Relaxed structures from a DFT study of Se on C's site in SiC (F-43m)

They can include metastable forms, forms that only their symmetry keeps from distorting, and reference structures, such as a clean host or a free molecule. Many lattices were held, and may come from another functional.

A supercell with the defect (31 C, 1 Se and 32 Si atoms, charge +1, net moment 1 μB), relaxed in r2SCAN:
64
Lattice="0 8.7081 0 -8.7081 0 0 0 0 8.7081" pbc="T T T"
Se -7.619 1.089 1.089
C -3.265 1.089 1.089
C -5.408 3.3 1.095
C -1.122 3.3 1.083
C -7.619 5.443 1.089
C -3.265 5.443 1.089
C -5.408 7.586 1.083
C -1.122 7.586 1.095
Si -4.342 2.182 2.182
Si -6.526 4.366 2.182
Si -2.199 4.376 2.188
Si -4.332 6.509 2.188
Si -0.004 6.519 2.182
Si -2.189 8.704 2.182
Si -0.211 2.389 2.389
Si -6.319 8.497 2.389
C -5.408 1.095 3.3
C -1.122 1.082 3.3
C -7.613 3.3 3.3
C -3.269 3.269 3.269
C -5.439 5.439 3.269
C -1.091 5.446 3.269
C -7.626 7.586 3.3
C -3.262 7.617 3.269
Si -6.526 2.182 4.366
Si -2.199 2.188 4.377
Si -4.355 4.353 4.354
Si -0.01 4.376 4.377
Si -6.52 6.509 4.377
Si -2.176 6.532 4.354
Si -4.332 8.698 4.377
Si -0.004 8.704 4.366
C -7.619 1.089 5.443
C -3.265 1.089 5.443
C -5.439 3.269 5.44
C -1.091 3.269 5.447
C -7.619 5.443 5.443
C -3.265 5.443 5.443
C -5.439 7.617 5.447
C -1.091 7.617 5.44
Si -4.332 2.188 6.51
Si -0.004 2.182 6.52
Si -6.52 4.376 6.51
Si -2.176 4.353 6.533
Si -4.355 6.532 6.533
Si -0.01 6.509 6.51
Si -6.526 8.704 6.52
Si -2.199 8.698 6.51
C -5.408 1.082 7.586
C -1.122 1.095 7.586
C -7.626 3.3 7.586
C -3.262 3.269 7.617
C -5.439 5.446 7.617
C -1.091 5.439 7.617
C -7.613 7.586 7.586
C -3.269 7.617 7.617
Si -6.319 2.389 8.497
Si -0.211 8.497 8.497
Si -2.188 2.182 8.704
Si -4.332 4.376 8.698
Si -0.004 4.366 8.704
Si -6.526 6.52 8.704
Si -2.199 6.509 8.698
Si -4.342 8.704 8.704

A supercell with the defect (107 C, 1 Se and 108 Si atoms, charge +1, net moment 1 μB), relaxed in r2SCAN:
216
Lattice="0 13.0622 0 -13.0622 0 0 0 0 13.0622" pbc="T T T"
Se -11.975 1.087 1.09
C -7.615 1.089 1.089
C -3.271 1.089 1.089
C -9.758 3.304 1.092
C -5.443 3.268 1.089
C -1.128 3.305 1.085
C -11.974 5.448 1.089
C -7.604 5.458 1.092
C -3.282 5.458 1.086
C -9.794 7.62 1.089
C -5.443 7.62 1.089
C -1.091 7.62 1.089
C -11.974 9.792 1.089
C -7.604 9.781 1.086
C -3.281 9.781 1.092
C -9.758 11.935 1.085
C -1.128 11.935 1.092
C -5.443 11.971 1.089
Si -8.685 2.181 2.18
Si -4.362 2.182 2.182
Si -10.882 4.377 2.18
Si -6.524 4.359 2.181
Si -2.215 4.393 2.188
Si -8.704 6.539 2.181
Si -4.363 6.54 2.18
Si -0.005 6.54 2.182
Si -10.88 8.7 2.182
Si -6.522 8.7 2.18
Si -2.182 8.702 2.18
Si -8.67 10.847 2.188
Si -4.361 10.881 2.18
Si -0.003 10.862 2.18
Si -6.523 13.058 2.182
Si -2.2 13.059 2.18
Si -0.214 2.392 2.391
Si -10.671 12.848 2.391
C -9.758 1.092 3.305
C -5.443 1.089 3.268
C -1.128 1.085 3.305
C -11.971 3.305 3.305
C -7.616 3.268 3.268
C -3.276 3.272 3.271
C -9.795 5.447 3.268
C -5.444 5.447 3.269
C -1.095 5.453 3.272
C -11.974 7.62 3.268
C -7.616 7.619 3.269
C -3.27 7.62 3.269
C -9.791 9.786 3.271
C -5.442 9.793 3.269
C -1.092 9.792 3.269
C -11.978 11.935 3.305
C -7.61 11.968 3.272
C -3.27 11.971 3.269
Si -10.882 2.181 4.377
Si -6.524 2.181 4.359
Si -2.216 2.188 4.393
Si -8.707 4.356 4.356
Si -4.363 4.361 4.361
Si -0.011 4.393 4.392
Si -10.882 6.538 4.359
Si -6.53 6.533 4.358
Si -2.184 6.54 4.361
Si -8.701 8.7 4.361
Si -4.356 8.707 4.357
Si -0.004 8.702 4.359
Si -10.874 10.847 4.393
Si -6.522 10.878 4.361
Si -2.179 10.883 4.356
Si -8.67 13.052 4.392
Si -4.361 13.059 4.359
Si -0.003 13.059 4.377
C -11.974 1.089 5.448
C -9.794 3.268 5.447
C -5.444 3.269 5.447
C -7.619 5.443 5.443
C -3.269 5.445 5.446
C -9.794 7.619 5.447
C -5.443 7.62 5.445
C -1.092 7.62 5.447
C -7.617 9.794 5.446
C -3.267 9.796 5.443
C -5.442 11.971 5.447
C -1.092 11.971 5.447
C -7.604 1.092 5.459
C -3.281 1.085 5.458
C -1.095 3.272 5.453
C -11.971 5.458 5.459
C -11.977 9.781 5.458
C -9.791 11.968 5.453
Si -8.704 2.181 6.538
Si -4.363 2.181 6.54
Si -0.005 2.182 6.539
Si -10.882 4.359 6.538
Si -6.53 4.358 6.533
Si -2.184 4.361 6.54
Si -8.705 6.533 6.533
Si -4.357 6.534 6.534
Si -0.004 6.54 6.54
Si -10.882 8.7 6.54
Si -6.528 8.706 6.534
Si -2.181 8.707 6.533
Si -8.701 10.879 6.54
Si -4.356 10.882 6.533
Si -0.004 10.881 6.538
Si -10.88 13.058 6.539
Si -6.522 13.059 6.54
Si -2.182 13.059 6.538
C -9.794 1.089 7.62
C -5.443 1.089 7.62
C -1.091 1.089 7.62
C -11.974 3.268 7.62
C -7.616 3.269 7.619
C -3.27 3.269 7.621
C -9.794 5.447 7.619
C -5.443 5.444 7.62
C -1.092 5.447 7.621
C -11.974 7.62 7.62
C -7.618 7.62 7.62
C -3.268 7.62 7.62
C -9.794 9.793 7.621
C -5.443 9.795 7.62
C -1.092 9.793 7.619
C -11.974 11.971 7.62
C -7.616 11.971 7.621
C -3.27 11.971 7.619
Si -10.881 2.182 8.7
Si -6.522 2.181 8.699
Si -2.182 2.181 8.701
Si -8.701 4.362 8.699
Si -4.356 4.358 8.707
Si -0.004 4.359 8.701
Si -10.882 6.54 8.699
Si -6.529 6.534 8.705
Si -2.181 6.533 8.707
Si -8.705 8.707 8.707
Si -4.357 8.706 8.705
Si -0.004 8.7 8.699
Si -10.882 10.881 8.701
Si -6.53 10.882 8.707
Si -2.184 10.878 8.699
Si -8.704 13.059 8.701
Si -4.363 13.059 8.699
Si -0.005 13.058 8.7
C -11.974 1.089 9.792
C -7.604 1.085 9.781
C -3.282 1.092 9.781
C -9.791 3.271 9.787
C -5.442 3.269 9.793
C -1.092 3.268 9.793
C -7.617 5.445 9.794
C -3.266 5.443 9.796
C -11.977 5.458 9.781
C -9.794 7.621 9.793
C -5.443 7.62 9.795
C -1.092 7.619 9.793
C -11.971 9.781 9.781
C -7.619 9.796 9.796
C -3.269 9.794 9.794
C -9.795 11.971 9.793
C -5.444 11.971 9.793
C -1.095 11.968 9.787
Si -8.669 2.188 10.846
Si -10.875 4.393 10.846
Si -0.011 10.847 10.847
Si -2.215 13.052 10.847
Si -4.361 2.181 10.881
Si -0.003 2.181 10.862
Si -6.522 4.362 10.878
Si -2.179 4.356 10.883
Si -8.701 6.541 10.878
Si -4.356 6.533 10.882
Si -0.004 6.539 10.881
Si -10.882 8.702 10.881
Si -6.53 8.707 10.882
Si -2.184 8.7 10.878
Si -8.707 10.884 10.884
Si -4.363 10.879 10.878
Si -10.882 13.059 10.862
Si -6.524 13.059 10.881
C -9.758 1.086 11.935
C -1.128 1.092 11.935
C -11.977 3.304 11.935
C -11.971 11.935 11.935
C -5.443 1.089 11.971
C -7.61 3.271 11.968
C -3.27 3.268 11.971
C -5.442 5.447 11.971
C -1.092 5.447 11.971
C -9.791 5.453 11.968
C -11.974 7.62 11.971
C -7.616 7.621 11.971
C -3.27 7.619 11.971
C -9.794 9.792 11.971
C -5.444 9.793 11.971
C -1.095 9.786 11.968
C -7.616 11.971 11.971
C -3.276 11.968 11.968
Si -0.214 12.848 12.848
Si -10.674 2.388 12.851
Si -6.523 2.182 13.058
Si -2.2 2.181 13.059
Si -8.669 4.393 13.052
Si -4.361 4.359 13.059
Si -0.003 4.377 13.059
Si -10.881 6.54 13.058
Si -6.522 6.54 13.059
Si -2.182 6.538 13.059
Si -8.704 8.702 13.059
Si -4.363 8.7 13.058
Si -0.005 8.7 13.057
Si -2.216 10.847 13.051
Si -10.882 10.862 13.059
Si -6.524 10.881 13.059
Si -8.685 13.059 13.059
Si -4.362 13.058 13.057

A supercell with the defect (31 C, 1 Se and 32 Si atoms, charge +1, net moment 1 μB), relaxed in HSE06 with r2SCAN's correction to the forces for the k-mesh:
64
Lattice="0 8.6873 0 -8.6873 0 0 0 0 8.6873" pbc="T T T"
Se -7.604 1.085 1.088
C -3.259 1.086 1.087
C -5.398 3.291 1.094
C -1.122 3.292 1.081
C -7.603 5.429 1.087
C -3.26 5.429 1.087
C -5.397 7.567 1.081
C -1.122 7.567 1.094
Si -4.332 2.178 2.176
Si -6.511 4.357 2.176
Si -2.194 4.368 2.182
Si -4.321 6.495 2.182
Si -0.004 6.506 2.176
Si -2.183 8.684 2.176
Si -0.211 2.385 2.383
Si -6.304 8.477 2.383
C -5.397 1.092 3.293
C -1.122 1.079 3.293
C -7.597 3.292 3.293
C -3.262 3.26 3.262
C -5.428 5.427 3.262
C -1.091 5.432 3.262
C -7.609 7.567 3.293
C -3.257 7.598 3.262
Si -4.344 4.344 4.343
Si -2.171 6.518 4.343
Si -6.511 2.178 4.355
Si -2.194 2.184 4.366
Si -0.011 4.368 4.366
Si -6.505 6.495 4.366
Si -4.321 8.678 4.366
Si -0.004 8.684 4.355
C -7.603 1.086 5.431
C -3.26 1.086 5.431
C -5.428 3.26 5.428
C -1.091 3.26 5.434
C -7.603 5.429 5.431
C -3.259 5.429 5.431
C -5.428 7.598 5.434
C -1.091 7.598 5.428
Si -4.321 2.184 6.493
Si -0.004 2.178 6.503
Si -2.171 4.344 6.516
Si -6.505 4.367 6.493
Si -4.344 6.518 6.516
Si -0.011 6.495 6.493
Si -6.511 8.684 6.503
Si -2.194 8.678 6.493
C -5.397 1.079 7.569
C -1.122 1.092 7.569
C -7.61 3.291 7.569
C -3.257 3.26 7.6
C -5.428 5.432 7.6
C -1.091 5.427 7.6
C -7.597 7.567 7.569
C -3.262 7.598 7.6
Si -6.304 2.385 8.475
Si -0.212 8.477 8.475
Si -2.184 2.178 8.683
Si -4.321 4.367 8.676
Si -0.004 4.357 8.683
Si -6.511 6.505 8.683
Si -2.194 6.494 8.676
Si -4.332 8.684 8.682

A supercell with the defect (31 C, 1 Se and 32 Si atoms, charge +1, net moment 1 μB), relaxed in PBEsol with r2SCAN's correction to the forces for the k-mesh:
64
Lattice="0 8.7165 0 -8.7165 0 0 0 0 8.7165" pbc="T T T"
Se -7.628 1.09 1.09
C -3.27 1.089 1.091
C -5.414 3.304 1.1
C -1.126 3.304 1.083
C -7.629 5.448 1.091
C -3.271 5.447 1.091
C -5.414 7.592 1.083
C -1.127 7.591 1.1
Si -4.346 2.185 2.183
Si -6.533 4.372 2.183
Si -2.202 4.382 2.19
Si -4.336 6.516 2.19
Si -0.004 6.527 2.183
Si -2.191 8.713 2.183
Si -0.215 2.395 2.394
Si -6.323 8.503 2.394
C -5.414 1.098 3.305
C -1.127 1.08 3.306
C -7.62 3.304 3.305
C -3.273 3.271 3.273
C -5.447 5.445 3.273
C -1.094 5.45 3.273
C -7.638 7.591 3.306
C -3.268 7.624 3.273
Si -6.533 2.185 4.37
Si -2.202 2.191 4.381
Si -4.359 4.359 4.357
Si -0.011 4.382 4.381
Si -6.526 6.516 4.381
Si -2.179 6.539 4.357
Si -4.336 8.707 4.38
Si -0.004 8.714 4.37
C -7.629 1.089 5.449
C -3.271 1.089 5.449
C -5.447 3.271 5.446
C -7.629 5.447 5.449
C -3.271 5.447 5.449
C -1.094 7.624 5.447
C -1.094 3.271 5.452
C -5.447 7.624 5.452
Si -4.335 2.192 6.514
Si -0.004 2.185 6.525
Si -6.526 4.382 6.514
Si -2.178 4.359 6.538
Si -4.359 6.54 6.538
Si -0.011 6.516 6.514
Si -6.533 8.714 6.525
Si -2.202 8.707 6.514
C -5.414 1.081 7.593
C -1.126 1.097 7.593
C -7.637 3.304 7.593
C -3.267 3.271 7.625
C -1.094 5.445 7.626
C -5.447 5.45 7.625
C -7.62 7.592 7.593
C -3.273 7.624 7.626
Si -6.32 2.397 8.499
Si -0.215 8.503 8.502
Si -2.191 2.185 8.712
Si -4.335 4.382 8.705
Si -0.004 4.372 8.712
Si -6.533 6.527 8.712
Si -2.202 6.516 8.705
Si -4.346 8.714 8.712
